Computed properties of Co3RuSi8 (Pm-3m)

This crystal was modelled from NiSi2 (Fm-3m) by replacing Ni by Co, then replacing 25% of the Co by Ru in an ordered pattern.

Method
The DFT code relaxed the cell in PBEsol, with the DFT code's soft PAW datasets, plane waves to 420 eV, Gaussian smearing of 0.1 eV. A copy was also relaxed with the machine-learned potential MACE-MPA-0.

Computing times, on virtual CPUs of a shared Intel Xeon (Granite Rapids) server
Method | k-points | One run
PBEsol | 6×6×6 | 37 s on 1 CPU
MACE-MPA-0 | n/a | under 1 s on 1 CPU
One run is the wall time to compute the 12-atom cell from scratch, at fixed geometry with those k-points, plus any analysis of its bands, orbitals and charges, which differs between methods.

The density of states is a broadened average over interpolated bands, and can be 20% or more from the value at the Fermi level itself. The properties listed below are for a state with no moment on Co.

Properties
Property | Method and value
Formation energy (eV/atom) | PBEsol gives −0.503, MACE-MPA-0 gives −0.426
Volume per atom (Å³) | PBEsol gives 13.07, MACE-MPA-0 gives 13.45
Bulk modulus (GPa) | PBEsol gives 193, MACE-MPA-0 gives 176
Density of states within 0.4 eV of E_F (states/eV per atom) | PBEsol gives 0.40
Shear modulus (GPa) | PBEsol gives 52, MACE-MPA-0 gives 34

It has no band gap in PBEsol, and the states at the Fermi level are mainly Si p and Co d.

Stability
At 0 K, PBEsol finds no imaginary vibration at the zone centre.

Structure
Cubic, Pm-3m (No. 221), with a = 5.393 Å
Si 8g (0.258, 0.258, 0.258)
Ru 1a (0, 0, 0)
Co 3c (0, 1/2, 1/2)